Relaxed structures: Mg2CdZn2Te5

Biaxial strain was applied to Mg2CdZn2Te5 in the (010) plane. Positive strain is tensile. Indices refer to the conventional cell of the ordered crystal (Imm2). On the tetragonal axes of the simpler crystal in which Mg and Cd aren't told apart, (010) is of the type {100}. The atoms and the rest of the lattice relaxed, so that the only stress is the imposed one.

Mg2CdZn2Te5 (Imm2), -1.5% biaxial strain in the (010) plane, relaxed in r2SCAN:
{"group": "Imm2", "cell": {"a": 4.401, "b": 4.53, "c": 31.446}, "sites": [["Cd", "2b", 0, 0.5, 0.4054], ["Mg", "2b", 0, 0.5, 0.1955], ["Mg", "2b", 0, 0.5, 0.7996], ["Te", "2a", 0, 0, 0.0501], ["Te", "2a", 0, 0, 0.2464], ["Te", "2a", 0, 0, 0.4582], ["Te", "2a", 0, 0, 0.6424], ["Te", "2a", 0, 0, 0.8501], ["Zn", "2b", 0, 0.5, 0.0051], ["Zn", "2b", 0, 0.5, 0.5972]]}

Mg2CdZn2Te5 (Imm2), -1.5% biaxial strain in the (010) plane, relaxed in PBEsol:
{"group": "Imm2", "cell": {"a": 4.368, "b": 4.5, "c": 31.254}, "sites": [["Cd", "2b", 0, 0.5, 0.4059], ["Mg", "2b", 0, 0.5, 0.1953], ["Mg", "2b", 0, 0.5, 0.8], ["Te", "2a", 0, 0, 0.0498], ["Te", "2a", 0, 0, 0.2465], ["Te", "2a", 0, 0, 0.4583], ["Te", "2a", 0, 0, 0.6416], ["Te", "2a", 0, 0, 0.851], ["Zn", "2b", 0, 0.5, 0.0049], ["Zn", "2b", 0, 0.5, 0.5968]]}

Mg2CdZn2Te5 (Imm2), -0.75% biaxial strain in the (010) plane, relaxed in r2SCAN:
{"group": "Imm2", "cell": {"a": 4.435, "b": 4.5, "c": 31.685}, "sites": [["Cd", "2b", 0, 0.5, 0.4051], ["Mg", "2b", 0, 0.5, 0.1953], ["Mg", "2b", 0, 0.5, 0.7993], ["Te", "2a", 0, 0, 0.0503], ["Te", "2a", 0, 0, 0.2467], ["Te", "2a", 0, 0, 0.4585], ["Te", "2a", 0, 0, 0.6426], ["Te", "2a", 0, 0, 0.8505], ["Zn", "2b", 0, 0.5, 0.0048], ["Zn", "2b", 0, 0.5, 0.5969]]}

Mg2CdZn2Te5 (Imm2), -0.75% biaxial strain in the (010) plane, relaxed in PBEsol:
{"group": "Imm2", "cell": {"a": 4.401, "b": 4.469, "c": 31.492}, "sites": [["Cd", "2b", 0, 0.5, 0.4056], ["Mg", "2b", 0, 0.5, 0.195], ["Mg", "2b", 0, 0.5, 0.7998], ["Te", "2a", 0, 0, 0.05], ["Te", "2a", 0, 0, 0.2468], ["Te", "2a", 0, 0, 0.4585], ["Te", "2a", 0, 0, 0.6418], ["Te", "2a", 0, 0, 0.8514], ["Zn", "2b", 0, 0.5, 0.0047], ["Zn", "2b", 0, 0.5, 0.5965]]}

Mg2CdZn2Te5 (Imm2), +0.75% biaxial strain in the (010) plane, relaxed in r2SCAN:
{"group": "Imm2", "cell": {"a": 4.446, "b": 4.502, "c": 32.164}, "sites": [["Cd", "2a", 0, 0, 0.5954], ["Mg", "2a", 0, 0, 0.2011], ["Mg", "2a", 0, 0, 0.8052], ["Te", "2b", 0, 0.5, 0.0411], ["Te", "2b", 0, 0.5, 0.2528], ["Te", "2b", 0, 0.5, 0.4493], ["Te", "2b", 0, 0.5, 0.6489], ["Te", "2b", 0, 0.5, 0.857], ["Zn", "2a", 0, 0, 0.4035], ["Zn", "2a", 0, 0, 0.9957]]}

Mg2CdZn2Te5 (Imm2), +0.75% biaxial strain in the (010) plane, relaxed in PBEsol:
{"group": "Imm2", "cell": {"a": 4.412, "b": 4.468, "c": 31.968}, "sites": [["Cd", "2a", 0, 0, 0.595], ["Mg", "2a", 0, 0, 0.2006], ["Mg", "2a", 0, 0, 0.8055], ["Te", "2b", 0, 0.5, 0.0411], ["Te", "2b", 0, 0.5, 0.2527], ["Te", "2b", 0, 0.5, 0.4496], ["Te", "2b", 0, 0.5, 0.6479], ["Te", "2b", 0, 0.5, 0.8577], ["Zn", "2a", 0, 0, 0.404], ["Zn", "2a", 0, 0, 0.9959]]}

Mg2CdZn2Te5 (Imm2), +1.5% biaxial strain in the (010) plane, relaxed in r2SCAN:
{"group": "Imm2", "cell": {"a": 4.422, "b": 4.535, "c": 32.403}, "sites": [["Cd", "2a", 0, 0, 0.5957], ["Mg", "2a", 0, 0, 0.2012], ["Mg", "2a", 0, 0, 0.8054], ["Te", "2b", 0, 0.5, 0.041], ["Te", "2b", 0, 0.5, 0.2525], ["Te", "2b", 0, 0.5, 0.4491], ["Te", "2b", 0, 0.5, 0.6486], ["Te", "2b", 0, 0.5, 0.8568], ["Zn", "2a", 0, 0, 0.4037], ["Zn", "2a", 0, 0, 0.9959]]}

Mg2CdZn2Te5 (Imm2), +1.5% biaxial strain in the (010) plane, relaxed in PBEsol:
{"group": "Imm2", "cell": {"a": 4.386, "b": 4.501, "c": 32.206}, "sites": [["Cd", "2a", 0, 0, 0.5953], ["Mg", "2a", 0, 0, 0.2007], ["Mg", "2a", 0, 0, 0.8057], ["Te", "2b", 0, 0.5, 0.0409], ["Te", "2b", 0, 0.5, 0.2524], ["Te", "2b", 0, 0.5, 0.4494], ["Te", "2b", 0, 0.5, 0.6477], ["Te", "2b", 0, 0.5, 0.8575], ["Zn", "2a", 0, 0, 0.4043], ["Zn", "2a", 0, 0, 0.9961]]}

Mg2CdZn2Te5 (Imm2), +1.5% biaxial strain in the (010) plane, other dimensions held, relaxed in r2SCAN:
{"group": "Imm2", "cell": {"a": 4.473, "b": 4.535, "c": 32.403}, "sites": [["Cd", "2b", 0, 0.5, 0.5954], ["Mg", "2b", 0, 0.5, 0.201], ["Mg", "2b", 0, 0.5, 0.8052], ["Te", "2a", 0, 0, 0.0412], ["Te", "2a", 0, 0, 0.2527], ["Te", "2a", 0, 0, 0.4493], ["Te", "2a", 0, 0, 0.6488], ["Te", "2a", 0, 0, 0.857], ["Zn", "2b", 0, 0.5, 0.4036], ["Zn", "2b", 0, 0.5, 0.9957]]}

Mg2CdZn2Te5 (Imm2), +1.5% biaxial strain in the (010) plane, other dimensions held, relaxed in PBEsol:
{"group": "Imm2", "cell": {"a": 4.44, "b": 4.501, "c": 32.206}, "sites": [["Cd", "2a", 0, 0, 0.595], ["Mg", "2a", 0, 0, 0.2005], ["Mg", "2a", 0, 0, 0.8055], ["Te", "2b", 0, 0.5, 0.0411], ["Te", "2b", 0, 0.5, 0.2526], ["Te", "2b", 0, 0.5, 0.4496], ["Te", "2b", 0, 0.5, 0.6478], ["Te", "2b", 0, 0.5, 0.8578], ["Zn", "2a", 0, 0, 0.4041], ["Zn", "2a", 0, 0, 0.9959]]}
